Relaxed structures: BiAs3S6

Sheets with different numbers of layers were taken from layered BiAs3S6, stacked as in the bulk. Each sheet stands free in vacuum, and its atoms and in-plane lattice relaxed.

BiAs3S6 (P21/m), relaxed in rVV10 (our DFT code):
{"group": "P2_1/m", "cell": {"a": 11.42, "b": 3.767, "c": 11.487, "beta": 108.25}, "sites": [["As", "2e", 0.0759, 0.25, 0.3374], ["As", "2e", 0.3601, 0.75, 0.4479], ["As", "2e", 0.3973, 0.25, 0.8626], ["Bi", "2e", 0.1773, 0.75, 0.0127], ["S", "2e", 0.0246, 0.25, 0.8747], ["S", "2e", 0.1368, 0.75, 0.4821], ["S", "2e", 0.2496, 0.75, 0.798], ["S", "2e", 0.2497, 0.25, 0.2737], ["S", "2e", 0.3963, 0.25, 0.0633], ["S", "2e", 0.4366, 0.25, 0.6005]]}

BiAs3S6 (P21/m), relaxed in HSE06+D3 (VASP):
{"group": "P2_1/m", "cell": {"a": 11.303, "b": 3.66, "c": 11.555, "beta": 109.47}, "sites": [["As", "2e", 0.085, 0.25, 0.3357], ["As", "2e", 0.3645, 0.75, 0.4447], ["As", "2e", 0.3927, 0.25, 0.8643], ["Bi", "2e", 0.1751, 0.75, 0.0086], ["S", "2e", 0.0222, 0.25, 0.8765], ["S", "2e", 0.1418, 0.75, 0.4756], ["S", "2e", 0.2453, 0.75, 0.8029], ["S", "2e", 0.2561, 0.25, 0.2759], ["S", "2e", 0.3982, 0.25, 0.0586], ["S", "2e", 0.4383, 0.25, 0.5954]]}

A sheet of BiAs3S6 (P21/m), 1 layer, relaxed in r2SCAN+D3(BJ) (our DFT code):
20
Lattice="3.637 0 0 0 12.7914 0 0 0 22.9247" pbc="T T F"
As 2.728 10.852 6.754
S 0.909 12.314 7.272
S 2.728 4.032 8.065
S 2.728 9.673 8.561
As 0.909 2.72 8.866
S 2.728 0.601 10.026
S 0.909 6.911 10.056
Bi 0.909 11.447 10.079
As 2.728 5.274 10.605
S 0.909 3.415 11.054
S 2.728 9.377 11.871
As 0.909 7.517 12.319
Bi 2.728 1.344 12.846
S 2.728 5.88 12.868
S 0.909 12.191 12.898
As 2.728 10.071 14.058
S 0.909 3.118 14.363
S 0.909 8.76 14.859
S 2.728 0.478 15.653
As 0.909 1.94 16.17

A sheet of BiAs3S6 (P21/m), 1 layer, relaxed in rVV10 (our DFT code):
20
Lattice="3.7197 0 0 0 12.9026 0 0 0 22.9247" pbc="T T F"
As 2.79 10.912 6.693
S 0.93 12.403 7.207
S 2.79 4.035 8.044
S 2.79 9.711 8.532
As 0.93 2.68 8.848
S 2.79 0.59 10.009
S 0.93 6.945 10.001
Bi 0.93 11.503 10.074
As 2.79 5.314 10.577
S 0.93 3.399 11.074
S 2.79 9.504 11.85
As 0.93 7.589 12.348
Bi 2.79 1.4 12.85
S 2.79 5.958 12.923
S 0.93 12.313 12.915
As 2.79 10.223 14.077
S 0.93 3.191 14.392
S 0.93 8.868 14.881
S 2.79 0.499 15.718
As 0.93 1.99 16.232

A sheet of BiAs3S6 (P21/m), 1 layer, relaxed in HSE06+D3 (VASP):
20
Lattice="3.6118 0 0 0 12.8329 0 0 0 22.9247" pbc="T T F"
As 2.709 10.889 6.766
S 0.903 12.34 7.279
S 2.709 4 7.984
S 2.709 9.731 8.579
As 0.903 2.733 8.818
S 2.709 0.602 10.021
S 0.903 6.991 10.117
Bi 0.903 11.508 10.086
As 2.709 5.31 10.581
S 0.903 3.471 10.987
S 2.709 9.362 11.938
As 0.903 7.523 12.344
Bi 2.709 1.325 12.838
S 2.709 5.842 12.807
S 0.903 12.231 12.903
As 2.709 10.1 14.107
S 0.903 3.102 14.346
S 0.903 8.833 14.941
S 2.709 0.493 15.646
As 0.903 1.944 16.159

A sheet of BiAs3S6 (P21/m), 2 layers, relaxed in r2SCAN+D3(BJ) (our DFT code):
40
Lattice="3.6612 0 0 0 12.9861 0 0 0 32.2052" pbc="T T F"
As 2.746 11.121 6.64
S 0.915 12.577 7.179
S 2.746 4.11 8.176
S 2.746 9.905 8.419
As 0.915 2.777 8.965
Bi 0.915 11.677 9.938
S 2.746 0.627 9.97
S 0.915 6.892 9.966
As 2.746 5.32 10.607
S 0.915 3.457 11.14
S 2.746 9.528 11.713
As 0.915 7.68 12.222
S 0.915 12.33 12.757
Bi 2.746 1.255 12.88
S 2.746 6.111 12.881
As 2.746 10.232 13.892
S 0.915 3.016 14.541
S 0.915 8.914 14.674
S 2.746 0.27 15.475
As 2.746 4.81 15.909
As 0.915 1.628 16.296
S 0.915 6.168 16.731
S 2.746 10.511 17.532
S 2.746 3.422 17.664
As 0.915 9.192 18.313
S 0.915 0.327 19.324
Bi 0.915 5.183 19.325
S 2.746 7.094 19.448
As 2.746 11.744 19.984
S 0.915 9.896 20.492
S 2.746 2.981 21.066
As 0.915 1.118 21.598
S 0.915 5.812 22.235
S 2.746 12.532 22.24
Bi 2.746 7.747 22.267
As 2.746 3.661 23.24
S 0.915 9.52 23.786
S 0.915 2.328 24.029
S 2.746 6.848 25.026
As 0.915 8.303 25.565

A sheet of BiAs3S6 (P21/m), 2 layers, relaxed in rVV10 (our DFT code):
40
Lattice="3.7446 0 0 0 13.158 0 0 0 32.2052" pbc="T T F"
As 2.808 11.193 6.583
S 0.936 12.678 7.111
S 2.808 4.101 8.167
S 2.808 9.963 8.403
As 0.936 2.712 8.958
S 2.808 0.581 9.943
S 0.936 6.913 9.906
Bi 0.936 11.752 9.937
As 2.808 5.352 10.564
S 0.936 3.416 11.163
S 2.808 9.686 11.699
As 0.936 7.776 12.259
S 0.936 12.476 12.769
Bi 2.808 1.283 12.867
S 2.808 6.221 12.94
As 2.808 10.418 13.917
S 0.936 3.05 14.516
S 0.936 9.041 14.696
S 2.808 0.262 15.534
As 2.808 4.871 15.855
As 0.936 1.653 16.35
S 0.936 6.261 16.671
S 2.808 10.64 17.51
S 2.808 3.473 17.689
As 0.936 9.263 18.288
S 0.936 0.303 19.266
Bi 0.936 5.24 19.338
S 2.808 7.205 19.436
As 2.808 11.905 19.946
S 0.936 9.996 20.506
S 2.808 3.107 21.043
As 0.936 1.171 21.642
S 0.936 5.942 22.262
Bi 2.808 7.93 22.268
S 2.808 12.768 22.299
As 2.808 3.811 23.248
S 0.936 9.718 23.803
S 0.936 2.422 24.038
S 2.808 7.003 25.094
As 0.936 8.489 25.622

A sheet of BiAs3S6 (P21/m), 2 layers, relaxed in HSE06+D3 (VASP):
40
Lattice="3.6363 0 0 0 12.9941 0 0 0 32.2052" pbc="T T F"
As 2.727 11.184 6.584
S 0.909 12.621 7.136
S 2.727 4.048 8.016
S 2.727 9.967 8.353
As 0.909 2.778 8.854
S 2.727 0.647 9.939
S 0.909 6.958 9.908
Bi 0.909 11.729 9.883
As 2.727 5.334 10.503
S 0.909 3.528 11.012
S 2.727 9.502 11.677
As 0.909 7.664 12.112
S 2.727 6.051 12.722
S 0.909 12.342 12.725
Bi 2.727 1.23 12.87
As 2.727 10.193 13.852
S 0.909 3.007 14.559
S 0.909 8.903 14.639
S 2.727 0.275 15.438
As 2.727 4.829 15.925
As 0.909 1.613 16.28
S 0.909 6.167 16.767
S 2.727 3.435 17.646
S 2.727 10.533 17.566
As 0.909 9.243 18.353
Bi 0.909 5.212 19.335
S 0.909 0.391 19.483
S 2.727 7.094 19.48
As 2.727 11.772 20.094
S 0.909 9.934 20.528
S 2.727 2.914 21.193
As 0.909 1.108 21.702
S 0.909 5.796 22.266
Bi 2.727 7.707 22.322
S 2.727 12.478 22.297
As 2.727 3.664 23.351
S 0.909 9.469 23.852
S 0.909 2.394 24.189
S 2.727 6.815 25.069
As 0.909 8.252 25.621
